Relaxed structures: PdCo3SiGe3

In PdCo3SiGe3, one Pd atom in 4 was replaced by Cu, In or Pt. All runs used one cell of 32 atoms, in which the atoms and the lattice relaxed.

Cu substituting for Pd in PdCo3SiGe3 (Cm), 1 in 4, relaxed in r2SCAN:
32
Lattice="-1.2367 3.621 5.1989 -1.2367 -3.621 5.1989 11.6108 0 -1.025" pbc="T T T"
Si 9.304 0 -0.19
Co 0.012 0 0.186
Ge 6.611 0 0.99
Co 2.449 0 1.352
Cu 10.678 0 1.588
Co 8.193 0 2.708
Ge 9.641 -1.818 2.957
Ge 9.641 1.818 2.957
Co 2.344 -1.814 3.248
Co 2.344 1.814 3.248
Ge 3.829 0 3.498
Ge 6.822 -1.823 3.643
Ge 6.822 1.823 3.643
Ge 1.007 0 4.123
Co 4.654 -1.817 4.79
Co 4.654 1.817 4.79
Si 8.049 0 4.914
Co -1.132 0 5.224
Si 2.224 -1.813 5.456
Si 2.224 1.813 5.456
Co 7.065 -1.791 6.041
Co 7.065 1.791 6.041
Ge 5.37 0 6.186
Co 1.251 0 6.529
Ge -0.422 -1.782 6.664
Pd 9.425 0 6.735
Ge -0.422 1.782 6.664
Pd 3.615 -1.82 7.259
Pd 3.615 1.82 7.259
Co 6.928 0 7.965
Ge 2.585 0 8.679
Ge -0.248 0 9.363

In substituting for Pd in PdCo3SiGe3 (Cm), 1 in 4, relaxed in r2SCAN:
32
Lattice="-1.3555 3.5464 5.4346 -1.3555 -3.5464 5.4346 11.8044 0 -1.2854" pbc="T T T"
Si 9.301 0 -0.531
Co 0.016 0 0.222
Ge 6.732 0 0.927
Co 2.578 0 1.299
In 10.855 0 1.405
Co 8.145 0 2.771
Ge 9.559 -1.855 2.963
Ge 9.559 1.855 2.963
Co 2.291 -1.784 3.346
Co 2.291 1.784 3.346
Ge 3.808 0 3.534
Ge 6.738 -1.705 3.755
Ge 6.738 1.705 3.755
Ge 1.044 0 4.415
Co 4.588 -1.801 4.919
Co 4.588 1.801 4.919
Si 8.171 0 4.99
Co -1.285 0 5.427
Si 2.282 -1.83 5.578
Si 2.282 1.83 5.578
Co 7.112 -1.753 6.135
Co 7.112 1.753 6.135
Ge 5.323 0 6.283
Co 1.303 0 6.747
Ge -0.364 -1.691 6.836
Ge -0.364 1.691 6.836
Pd 9.404 0 6.924
Pd 3.517 -1.788 7.502
Pd 3.517 1.788 7.502
Co 6.671 0 8.15
Ge 2.454 0 8.938
Ge -0.473 0 9.772

Pt substituting for Pd in PdCo3SiGe3 (Cm), 1 in 4, relaxed in r2SCAN:
32
Lattice="-1.2503 3.5971 5.2591 -1.2503 -3.5971 5.2591 11.6463 0 -1.0568" pbc="T T T"
Si 9.274 0 -0.298
Co 0.098 0 0.129
Ge 6.627 0 0.975
Co 2.514 0 1.351
Pt 10.646 0 1.534
Co 8.18 0 2.763
Ge 9.662 -1.805 3.007
Ge 9.662 1.805 3.007
Co 2.369 -1.815 3.287
Co 2.369 1.815 3.287
Ge 3.834 0 3.501
Ge 6.81 -1.786 3.667
Ge 6.81 1.786 3.667
Ge 0.998 0 4.161
Co 4.663 -1.782 4.834
Co 4.663 1.782 4.834
Si 8.064 0 4.981
Co -1.169 0 5.375
Si 2.235 -1.791 5.497
Si 2.235 1.791 5.497
Co 7.065 -1.797 6.077
Co 7.065 1.797 6.077
Ge 5.389 0 6.253
Co 1.243 0 6.582
Ge -0.45 -1.807 6.799
Pd 9.431 0 6.81
Ge -0.45 1.807 6.799
Pd 3.605 -1.79 7.32
Pd 3.605 1.79 7.32
Co 6.933 0 8.025
Ge 2.608 0 8.792
Ge -0.254 0 9.474
